Relaxed structures: PNO

Biaxial strain was applied to PNO in the (001) plane. Positive strain is tensile. Indices refer to the conventional cell of the ordered crystal (Cc). On the tetragonal axes of the simpler crystal in which N and O aren't told apart, (001) is of the type {001}. The atoms and the rest of the lattice relaxed, so that the only stress is the imposed one.

PNO (Cc), relaxed in vdW-DF-C09 (SIESTA):
{"group": "Cc", "cell": {"a": 6.304, "b": 6.342, "c": 4.585, "beta": 129.49}, "sites": [["N", "4a", 0.1749, 0.3393, 0.252], ["O", "4a", 0.0897, 0.0766, 0.7471], ["P", "4a", 0.4992, 0.3589, 0.5001]]}

PNO (Cc), -1.5% biaxial strain in the (001) plane, relaxed in r2SCAN (VASP):
{"group": "Cc", "cell": {"a": 6.45, "b": 6.467, "c": 4.607, "beta": 130.11}, "sites": [["N", "4a", 0.1898, 0.3227, 0.2517], ["O", "4a", 0.0741, 0.0631, 0.7475], ["P", "4a", 0.4999, 0.3597, 0.5]]}

PNO (Cc), -1.5% biaxial strain in the (001) plane, relaxed in PBEsol (VASP):
{"group": "Cc", "cell": {"a": 6.495, "b": 6.503, "c": 4.631, "beta": 130.2}, "sites": [["N", "4a", 0.3108, 0.1763, 0.2488], ["O", "4a", 0.425, 0.4365, 0.752], ["P", "4a", 0.0003, 0.1403, 0]]}

PNO (Cc), -1.5% biaxial strain in the (001) plane, relaxed in vdW-DF-C09 (SIESTA):
{"group": "Cc", "cell": {"a": 6.211, "b": 6.248, "c": 4.595, "beta": 128.78}, "sites": [["N", "4a", 0.3276, 0.158, 0.2482], ["O", "4a", 0.4077, 0.4212, 0.7527], ["P", "4a", 0.0009, 0.1411, 0]]}

PNO (Cc), +1.5% biaxial strain in the (001) plane, relaxed in r2SCAN (VASP):
{"group": "Cc", "cell": {"a": 6.647, "b": 6.664, "c": 4.617, "beta": 131.46}, "sites": [["N", "4a", 0.1962, 0.3156, 0.2518], ["O", "4a", 0.0674, 0.0573, 0.7473], ["P", "4a", 0.0002, 0.14, 0.0001]]}

PNO (Cc), +1.5% biaxial strain in the (001) plane, relaxed in PBEsol (VASP):
{"group": "Cc", "cell": {"a": 6.692, "b": 6.701, "c": 4.645, "beta": 131.54}, "sites": [["N", "4a", 0.1955, 0.3164, 0.251], ["O", "4a", 0.0682, 0.0574, 0.7482], ["P", "4a", 0.0001, 0.14, 0]]}

PNO (Cc), +1.5% biaxial strain in the (001) plane, relaxed in vdW-DF-C09 (SIESTA):
{"group": "Cc", "cell": {"a": 6.4, "b": 6.439, "c": 4.58, "beta": 130.25}, "sites": [["N", "4a", 0.3227, 0.1633, 0.2482], ["O", "4a", 0.4128, 0.4259, 0.7527], ["P", "4a", 0.0007, 0.141, 0.9999]]}

PNO (Cc), +3% biaxial strain in the (001) plane, relaxed in r2SCAN (VASP):
{"group": "Cc", "cell": {"a": 6.745, "b": 6.762, "c": 4.625, "beta": 132.13}, "sites": [["N", "4a", 0.1994, 0.3119, 0.2518], ["O", "4a", 0.0639, 0.0543, 0.7473], ["P", "4a", 0.0004, 0.1399, 0.0001]]}

PNO (Cc), +3% biaxial strain in the (001) plane, relaxed in PBEsol (VASP):
{"group": "Cc", "cell": {"a": 6.791, "b": 6.8, "c": 4.654, "beta": 132.19}, "sites": [["N", "4a", 0.199, 0.3125, 0.2512], ["O", "4a", 0.0645, 0.0544, 0.748], ["P", "4a", 0.0003, 0.1399, 0]]}

PNO (Cc), +3% biaxial strain in the (001) plane, relaxed in vdW-DF-C09 (SIESTA):
{"group": "Cc", "cell": {"a": 6.495, "b": 6.534, "c": 4.575, "beta": 130.99}, "sites": [["N", "4a", 0.1797, 0.334, 0.2519], ["O", "4a", 0.0846, 0.0719, 0.7472], ["P", "4a", 0.4995, 0.3591, 0.5001]]}

PNO (Cc), +3% biaxial strain in the (001) plane, other dimensions held, relaxed in r2SCAN (VASP):
{"group": "Cc", "cell": {"a": 6.745, "b": 6.762, "c": 4.67, "beta": 131.62}, "sites": [["N", "4a", 0.2984, 0.1907, 0.2482], ["O", "4a", 0.4383, 0.4476, 0.7528], ["P", "4a", 0.4995, 0.3601, 0.4999]]}

PNO (Cc), +3% biaxial strain in the (001) plane, other dimensions held, relaxed in PBEsol (VASP):
{"group": "Cc", "cell": {"a": 6.792, "b": 6.8, "c": 4.696, "beta": 131.7}, "sites": [["N", "4a", 0.2012, 0.3099, 0.2515], ["O", "4a", 0.0622, 0.0527, 0.7477], ["P", "4a", 0.0004, 0.1399, 0.0001]]}

PNO (Cc), +3% biaxial strain in the (001) plane, other dimensions held, relaxed in vdW-DF-C09 (SIESTA):
{"group": "Cc", "cell": {"a": 6.495, "b": 6.534, "c": 4.64, "beta": 130.32}, "sites": [["N", "4a", 0.1818, 0.3316, 0.2514], ["O", "4a", 0.0825, 0.0698, 0.7476], ["P", "4a", 0.4995, 0.359, 0.5001]]}
